Relaxed structures: CdZnSe2

Biaxial strain was applied to CdZnSe2 in the (0001) plane. Positive strain is tensile. Indices refer to the conventional cell of the ordered crystal (R3m). On the cubic axes of the simpler crystal in which Zn and Cd aren't told apart, (0001) is of the type {111}. The atoms and the rest of the lattice relaxed, so that the only stress is the imposed one.

CdZnSe2 (R3m), +1% biaxial strain in the (0001) plane, relaxed in PBEsol (Quantum ESPRESSO):
{"group": "R3m", "cell": {"a": 4.173, "c": 20.297}, "sites": [["Cd", "3a", 0, 0, 0.9987], ["Se", "3a", 0, 0, 0.381], ["Se", "3a", 0, 0, 0.8693], ["Zn", "3a", 0, 0, 0.501]]}

CdZnSe2 (R3m), +2% biaxial strain in the (0001) plane, relaxed in PBEsol (Quantum ESPRESSO):
{"group": "R3m", "cell": {"a": 4.214, "c": 20.145}, "sites": [["Cd", "3a", 0, 0, 0.9995], ["Se", "3a", 0, 0, 0.3804], ["Se", "3a", 0, 0, 0.8688], ["Zn", "3a", 0, 0, 0.5013]]}

CdZnSe2 (R3m), +3% biaxial strain in the (0001) plane, other dimensions held, relaxed in PBEsol (Quantum ESPRESSO):
{"group": "R3m", "cell": {"a": 4.256, "c": 20.448}, "sites": [["Cd", "3a", 0, 0, 0.9995], ["Se", "3a", 0, 0, 0.3804], ["Se", "3a", 0, 0, 0.8693], ["Zn", "3a", 0, 0, 0.5008]]}
